Relaxed structures: YSc4In3N8

One point defect at a time was put into YSc4In3N8: N vacancy (next to 3 In, 2 Sc and 1 Y); Sc vacancy (site 2 of 2); In vacancy (site 2 of 2). The perfect cell has 32 atoms. Its lattice was held, and the atoms relaxed.

A neutral N vacancy (next to 3 In, 2 Sc and 1 Y) in YSc4In3N8 (P2/m), 32-atom cell, relaxed in r2SCAN:
31
Lattice="0 6.5459 0 -2.6626 0 7.4579 8.0328 -3.273 0.0159" pbc="T T T"
Y 4.068 0 0.052
N 2.554 1.63 0.888
N 2.554 4.916 0.888
Sc 6.748 -1.649 0.953
Sc 6.748 1.649 0.953
Sc 1.333 0 1.817
N 5.406 0 1.876
Sc 1.33 3.273 1.892
N 5.412 3.273 1.903
N 0.037 1.636 2.718
N 0.037 4.91 2.718
In 4.028 -1.65 2.828
In 4.028 1.65 2.828
N 2.716 0 3.714
In 6.703 0 3.735
N 2.666 3.273 3.744
In -1.297 0 3.755
N 5.363 -1.64 4.744
In 1.331 1.618 4.653
N 5.363 1.64 4.744
In 1.331 4.928 4.653
Sc 4.021 0 5.592
N -0.064 3.273 5.582
Sc 4.067 3.273 5.62
N 2.827 -1.628 6.548
N 2.827 1.628 6.548
Sc -1.444 1.721 6.565
Sc -1.444 4.825 6.565
N -2.654 0 7.444
Y 1.35 3.273 7.448
N -2.662 3.273 7.455

A neutral N vacancy (next to 3 In, 2 Sc and 1 Y) in YSc4In3N8 (P2/m), 32-atom cell, relaxed in PBEsol:
31
Lattice="0 6.5162 0 -2.6468 0 7.4093 7.9991 -3.2581 0.0209" pbc="T T T"
Y 4.054 0 0.06
Sc 6.72 -1.642 0.948
N 2.537 1.622 0.874
Sc 6.72 1.642 0.948
N 2.537 4.894 0.874
Sc 1.328 0 1.802
N 5.392 0 1.859
Sc 1.322 3.258 1.881
N 5.395 3.258 1.888
N 0.045 1.628 2.694
N 0.045 4.888 2.694
In 4.012 -1.644 2.807
In 4.012 1.644 2.807
In -1.285 0 3.734
N 2.707 0 3.691
In 6.677 0 3.715
N 2.656 3.258 3.725
In 1.33 1.608 4.631
In 1.33 4.908 4.631
N 5.339 -1.634 4.727
N 5.339 1.634 4.727
Sc 4.01 0 5.56
N -0.068 3.258 5.558
Sc 4.054 3.258 5.59
N 2.821 -1.619 6.517
N 2.821 1.619 6.517
Sc -1.435 1.714 6.523
Sc -1.435 4.802 6.523
N -2.639 0 7.394
N 5.353 0 7.426
Y 1.349 3.258 7.405

A neutral Sc vacancy (site 2 of 2) in YSc4In3N8 (P2/m), 32-atom cell, spin-polarized, relaxed in r2SCAN:
31
Lattice="0 6.5459 0 -2.6626 0 7.4579 8.0328 -3.273 0.0159" pbc="T T T"
N 7.951 -3.158 0.077
N 7.951 -0.115 0.077
N 2.553 1.636 0.905
Sc 6.784 1.636 0.898
Sc 6.706 -1.636 0.989
N 2.673 4.909 1.11
Sc 1.286 -0.026 1.813
Sc 1.286 3.299 1.813
N 5.414 0.012 1.893
N 5.414 3.261 1.893
N 0.034 1.636 2.711
N 0.046 4.909 2.714
In 4.006 1.636 2.757
In 4.043 -1.636 2.86
N 2.683 0.013 3.755
In -1.333 3.306 3.77
N 2.683 3.26 3.755
In -1.333 6.513 3.77
In 1.401 1.636 4.603
N 5.257 1.636 4.611
In 1.324 4.909 4.665
N 5.324 -1.636 4.758
N 0.043 0.111 5.5
N 0.043 3.162 5.5
Sc 4.11 0.028 5.656
Sc 4.11 3.245 5.656
N 2.77 -1.636 6.534
Sc -1.409 1.636 6.542
N 2.861 1.636 6.59
Y 1.307 -0.024 7.438
Y 1.307 3.297 7.438

A neutral Sc vacancy (site 2 of 2) in YSc4In3N8 (P2/m), 32-atom cell, spin-polarized, relaxed in PBEsol (doubtful):
31
Lattice="0 6.5162 0 -2.6468 0 7.4093 7.9991 -3.2581 0.0209" pbc="T T T"
N 7.917 -3.143 0.085
N 7.917 -0.115 0.085
N 2.535 1.629 0.892
Sc 6.757 1.629 0.9
Sc 6.681 -1.629 0.982
N 2.658 4.887 1.092
Sc 1.277 -0.026 1.802
Sc 1.277 3.284 1.802
N 5.401 0.012 1.871
N 5.401 3.246 1.871
N 0.045 1.629 2.682
In 3.995 1.629 2.747
N 0.051 4.887 2.678
In 4.026 -1.629 2.835
N 2.663 0.002 3.734
N 2.663 3.256 3.734
In -1.327 3.297 3.751
In -1.327 6.478 3.751
In 1.393 1.629 4.584
N 5.232 1.629 4.593
In 1.315 4.887 4.646
N 5.298 -1.629 4.741
N 0.043 0.114 5.476
N 0.043 3.144 5.476
Sc 4.107 0.037 5.619
Sc 4.107 3.221 5.619
N 2.77 -1.629 6.507
Sc -1.397 1.629 6.503
N 2.86 1.629 6.555
Y 1.31 -0.022 7.389
Y 1.31 3.28 7.389

A neutral In vacancy (site 2 of 2) in YSc4In3N8 (P2/m), 32-atom cell, spin-polarized, relaxed in r2SCAN:
{"group": "C2/m", "cell": {"a": 16.066, "b": 6.546, "c": 7.919, "beta": 109.53}, "sites": [["In", "2d", 0, 0.5, 0.5], ["In", "8j", 0.1812, 0.2433, 0.6158], ["N", "2a", 0, 0, 0], ["N", "2b", 0, 0.5, 0], ["N", "4i", 0.1194, 0.5, 0.7435], ["N", "4i", 0.1247, 0, 0.762], ["N", "4i", 0.2484, 0, 0.4991], ["N", "8j", 0.0657, 0.2605, 0.3554], ["N", "8j", 0.1805, 0.2499, 0.121], ["Sc", "4i", 0.1223, 0, 0.2538], ["Sc", "4i", 0.1253, 0.5, 0.2448], ["Sc", "8j", 0.0567, 0.2442, 0.866], ["Y", "4i", 0.2481, 0.5, 0.9916]]}

A neutral In vacancy (site 2 of 2) in YSc4In3N8 (P2/m), 32-atom cell, spin-polarized, relaxed in PBEsol (doubtful):
{"group": "C2/m", "cell": {"a": 15.998, "b": 6.516, "c": 7.868, "beta": 109.51}, "sites": [["In", "2d", 0, 0.5, 0.5], ["In", "8j", 0.1804, 0.2416, 0.6163], ["N", "2a", 0, 0, 0], ["N", "2b", 0, 0.5, 0], ["N", "4i", 0.1185, 0.5, 0.7438], ["N", "4i", 0.1245, 0, 0.7635], ["N", "4i", 0.249, 0, 0.4983], ["N", "8j", 0.0663, 0.2595, 0.3535], ["N", "8j", 0.1797, 0.2501, 0.1191], ["Sc", "4i", 0.1221, 0, 0.2532], ["Sc", "4i", 0.1246, 0.5, 0.2442], ["Sc", "8j", 0.0571, 0.2433, 0.8656], ["Y", "4i", 0.2482, 0.5, 0.9916]]}
